Relaxed structures: Ga3P2Bi

One point defect at a time was put into Ga3P2Bi: Ga vacancy (next to 2 Bi and 2 P); Ga interstitial. The perfect cell has 30 atoms. Its lattice was held, and the atoms relaxed.

A neutral Ga vacancy (next to 2 Bi and 2 P) in Ga3P2Bi (I-4m2), 30-atom cell, relaxed in PBE (VASP):
29
Lattice="4.1007 -8.2014 0 8.2014 4.1007 0 -2.0503 -6.151 8.7548" pbc="T T T"
P 4.085 -6.154 1.305
P 8.216 -6.146 1.277
P 8.201 -2.05 1.345
P 4.117 -2.047 1.305
P 8.187 2.046 1.277
Ga 10.252 -6.151 2.585
Ga 6.149 -6.064 2.585
Ga 2.05 -6.009 2.642
Ga 6.151 -2.193 2.642
Ga 2.052 -2.138 2.585
Bi 1.96 -8.175 4.375
Bi 6.151 -8.201 4.358
Bi 6.242 -0.026 4.375
Bi 2.496 -4.051 4.559
Bi 5.705 -4.15 4.559
Ga 4.07 -8.231 6.211
Ga 8.232 -8.172 6.211
Ga 0.125 -4.128 6.177
Ga 8.077 -4.074 6.177
P 8.216 -10.282 7.28
P 4.087 -6.121 7.28
P 4.143 -10.288 7.467
P 0 -6.151 7.485
P 8.159 -6.115 7.467
Ga 6.28 -10.217 8.71
Ga 10.154 -10.225 8.697
Ga 2.148 -6.177 8.697
Ga 6.022 -6.185 8.71
Ga 2.05 -10.252 8.75

A neutral Ga interstitial in Ga3P2Bi (I-4m2), 30-atom cell, relaxed in PBE (VASP):
{"group": "I-4", "cell": {"a": 9.169, "c": 17.51}, "sites": [["Bi", "2c", 0, 0.5, 0.25], ["Bi", "8g", 0.1011, 0.1893, 0.7501], ["Ga", "2a", 0, 0, 0], ["Ga", "2d", 0, 0.5, 0.75], ["Ga", "4e", 0, 0, 0.3567], ["Ga", "8g", 0.0957, 0.6939, 0.5052], ["Ga", "8g", 0.1054, 0.6932, 0.1479], ["Ga", "8g", 0.1135, 0.7211, 0.8518], ["P", "4f", 0, 0.5, 0.5857], ["P", "8g", 0.0863, 0.2102, 0.0698], ["P", "8g", 0.0992, 0.1999, 0.4283]]}
